Relaxed structures: SnO

Biaxial strain was applied to a sheet of SnO in its plane. Positive strain is tensile. Only the atoms relaxed in the strained cells.

A sheet of SnO, +1% biaxial strain in its plane, relaxed in PBEsol (VASP):
4
Lattice="3.8197 0 0 0 3.8197 0 0 0 15.3236" pbc="T T F"
Sn 1.91 0 6.497
O 0 0 7.662
O 1.91 1.91 7.662
Sn 0 1.91 8.827

A sheet of SnO, +1% biaxial strain in its plane, relaxed in LDA (CP2K):
4
Lattice="3.7828 0 0 0 3.7828 0 0 0 15.3236" pbc="T T F"
Sn 1.891 0 6.504
O 0 0 7.662
O 1.891 1.891 7.662
Sn 0 1.891 8.82

A sheet of SnO, +2% biaxial strain in its plane, relaxed in PBEsol (VASP):
4
Lattice="3.8575 0 0 0 3.8575 0 0 0 15.3236" pbc="T T F"
Sn 1.929 0 6.509
O 0 0 7.662
O 1.929 1.929 7.662
Sn 0 1.929 8.814

A sheet of SnO, +2% biaxial strain in its plane, relaxed in LDA (CP2K):
4
Lattice="3.8202 0 0 0 3.8202 0 0 0 15.3236" pbc="T T F"
Sn 1.91 0 6.515
O 0 0 7.662
O 1.91 1.91 7.662
Sn 0 1.91 8.808

A sheet of SnO, +4% biaxial strain in its plane, relaxed in PBEsol (VASP):
4
Lattice="3.9332 0 0 0 3.9332 0 0 0 15.3236" pbc="T T F"
Sn 1.967 0 6.536
O 0 0 7.662
O 1.967 1.967 7.662
Sn 0 1.967 8.787

A sheet of SnO, +4% biaxial strain in its plane, relaxed in r2SCAN (VASP):
4
Lattice="3.928 0 0 0 3.928 0 0 0 15.3236" pbc="T T F"
Sn 1.964 0 6.534
O 0 0 7.662
O 1.964 1.964 7.662
Sn 0 1.964 8.79

A sheet of SnO, +4% biaxial strain in its plane, relaxed in LDA (CP2K):
4
Lattice="3.8952 0 0 0 3.8952 0 0 0 15.3236" pbc="T T F"
Sn 1.948 0 6.54
O 0 0 7.662
O 1.948 1.948 7.662
Sn 0 1.948 8.784
